HfMnCuP (I41/amd)

The starting structure is that of TiCu2P (I41/amd), with the Cu on one of its sites replaced by Mn, and Ti replaced by Hf.

Method
VASP relaxed the atoms and the lattice in PBE, with PBE PAW potentials (P, Mn_pv, Cu, Hf_pv), a 520 eV cutoff, Gaussian smearing of 0.1 eV and 7×7×7 k-points along the computed cell's own vectors. The spins are collinear and spin–orbit coupling is left out, so no moment has an orbital part. An atom's moment is the part within a sphere round it, so the atoms' moments needn't add up to the cell's. In a test, such moments on V to Ni lay typically 0.2 to 0.4 μB from measured ordered moments. In a test, a search of spin orders like the one below ended with antiparallel spins for three in four known antiferromagnets, and with parallel ones for seven in eight ferromagnets.

Computing times, on virtual CPUs of a shared server
Method | k-points | Work | Runs | Total CPU time
PBE (VASP) | 7×7×7 | 1 cell of 16 atoms, relaxed | 9 | 5.8 h
A total includes any relaxation, mostly from another method's geometry, and further runs for band edges, spin states, other properties or references, whose cells and meshes can differ.

The PBE formation energy is against the pure elements, each relaxed by the same method, and has no fitted corrections. In a test on known compounds, such values lay typically 0.05 eV per atom from measured enthalpies, and over 0.18 in one case of ten. It doesn't show whether the crystal is stable against other compounds.

Structure
The crystal is tetragonal (I41/amd). Its 16-atom cell in fractional coordinates:
a, b, c = 3.667, 3.667, 17.059 Å; α, β, γ = 96.17°, 83.83°, 90°
P 0.5494 0.9506 0.9012
P 0.2006 0.7994 0.5988
P 0.9506 0.5494 0.0988
P 0.7994 0.2006 0.4012
Mn 0.6525 0.8475 0.695
Mn 0.0975 0.9025 0.805
Mn 0.9025 0.0975 0.195
Mn 0.8475 0.6525 0.305
Cu 0.4022 0.5978 0.1956
Cu 0.3478 0.1522 0.3044
Cu 0.5978 0.4022 0.8044
Cu 0.1522 0.3478 0.6956
Hf 0.0306 0.4694 0.9389
Hf 0.4694 0.0306 0.0611
Hf 0.2806 0.7194 0.4389
Hf 0.7194 0.2806 0.5611

Spin moments in μB, in the same order of atoms:
PBE: 0.00 0.00 0.00 0.00 2.72 −2.72 2.72 −2.72 −0.01 0.01 0.01 −0.01 0.12 −0.12 0.12 −0.12

Results
Property | Method and value
Net spin moment of the 16-atom cell | PBE gives 0.00 μB
Formation energy | PBE gives −0.576 eV/atom
Volume | PBE gives 14.17 Å³ per atom

In PBE the state given has antiparallel spins that cancel, and no gap or one of under 0.1 eV. Its spins started with sizes of 4 μB on Mn. The crystal was first relaxed from a start with parallel spins, and two other patterns of signs were then tried at that geometry. The lower lay 65 meV per atom of Mn below the first state, so it was relaxed in its turn and is the one given. The first had parallel spins, with a net moment of 9.67 μB for this cell. An order that wasn't tried may lie lower. The relaxation kept the symmetry of the atoms and their starting spins. Any distortions of under 0.02 Å were then averaged out.